Relaxed structures: LaZn

In LaZn, every Zn atom was replaced by Mg or Ag. Each began in the structure of LaZn, and the atoms and the lattice relaxed within its symmetry.

LaMg (Pm-3m), relaxed in rSCAN (VASP):
{"group": "Pm-3m", "cell": {"a": 3.971}, "sites": [["La", "1a", 0, 0, 0], ["Mg", "1b", 0.5, 0.5, 0.5]]}

LaMg (Pm-3m), held on the lattice of LaZn, relaxed in WC (Quantum ESPRESSO):
{"group": "Pm-3m", "cell": {"a": 3.692}, "sites": [["La", "1a", 0, 0, 0], ["Mg", "1b", 0.5, 0.5, 0.5]]}

LaMg (Pm-3m), held on the lattice of LaZn, relaxed in rSCAN (VASP):
{"group": "Pm-3m", "cell": {"a": 3.748}, "sites": [["La", "1a", 0, 0, 0], ["Mg", "1b", 0.5, 0.5, 0.5]]}
